Crystal record: Fe5B2Si (I4/mcm)

The starting structure is Materials Project mp-1105372.

Method
VASP relaxed the atoms and the lattice in PBE, with PBE PAW potentials (B, Si, Fe_pv), a 520 eV cutoff, Gaussian smearing of 0.1 eV and 7×7×7 k-points along the computed cell's own vectors. The spins are collinear and spin–orbit coupling is left out, so no moment has an orbital part. An atom's moment is the part within a sphere round it, so the atoms' moments needn't add up to the cell's. In a test, such moments on V to Ni lay typically 0.2 to 0.4 μB from measured ordered moments. In a test, a search of spin orders like the one below ended with antiparallel spins for three in four known antiferromagnets, and with parallel ones for seven in eight ferromagnets.

Computing times, on virtual CPUs of a shared Intel Xeon server
Method | k-points | Work | Runs | Total CPU time
PBE (VASP) | 7×7×7 | 1 cell of 16 atoms, relaxed | 5 | 24 h
A total includes any relaxation, mostly from another method's geometry, and further runs for band edges, spin states, other properties or references, whose cells and meshes can differ.

The PBE formation energy is against the pure elements, each relaxed by the same method, and has no fitted corrections. In a test on known compounds, such values lay typically 0.05 eV per atom from measured enthalpies, and over 0.18 in one case of ten. It doesn't show whether the crystal is stable against other compounds.

Structure
The crystal is tetragonal (I4/mcm). Its 16-atom cell in fractional coordinates:
a, b, c = 6.453, 6.453, 6.453 Å; α, β, γ = 129.51°, 129.51°, 74.19°
B 0.8809 0.3809 0.2618
B 0.1191 0.6191 0.7382
B 0.3809 0.1191 0.5
B 0.6191 0.8809 0.5
Si 0.25 0.25 0
Si 0.75 0.75 0
Fe 0.5331 0.0331 0.8384
Fe 0.1947 0.6947 0.1616
Fe 0.0331 0.1947 0.5
Fe 0.6947 0.5331 0.5
Fe 0.4669 0.9669 0.1616
Fe 0.8053 0.3053 0.8384
Fe 0.9669 0.8053 0.5
Fe 0.3053 0.4669 0.5
Fe 0.5 0.5 0
Fe 0 0 0

Spin moments in μB, in the same order of atoms:
PBE: −0.11 −0.11 −0.11 −0.11 −0.08 −0.08 1.77 1.77 1.77 1.77 1.77 1.77 1.77 1.77 2.11 2.11

Results
Property | Method and value
Net spin moment of the 16-atom cell | PBE gives 17.38 μB
Formation energy | PBE gives −0.359 eV/atom
Volume | PBE gives 9.75 Å³ per atom

In PBE the state given has parallel spins, and no gap or one of under 0.1 eV. Its spins started with sizes of 3 μB on Fe. The crystal was first relaxed from a start with parallel spins, and two other patterns of signs were then tried at that geometry. The first state is the one given. The nearest other had antiparallel spins that don't cancel, with a net moment of 2.78 μB for this cell, and lay 94 meV per atom of Fe above it. An order that wasn't tried may lie lower. The relaxation kept the symmetry of the atoms and their starting spins. Any distortions of under 0.02 Å were then averaged out.

Experiment
The measured lattice constant a is 5.5507 Å at 295 K (McGuire et al., 2015; one of 2 reports), while PBE gives 5.504 Å. The measured lattice constant c is 10.3359 Å at 295 K (McGuire et al., 2015; one of 2 reports), while PBE gives 10.295 Å. The measured saturation moment per atom is 1.133 μB at 5 K (McGuire et al., 2015; one of 2 reports; it includes the orbital moment), while PBE gives 1.09 μB.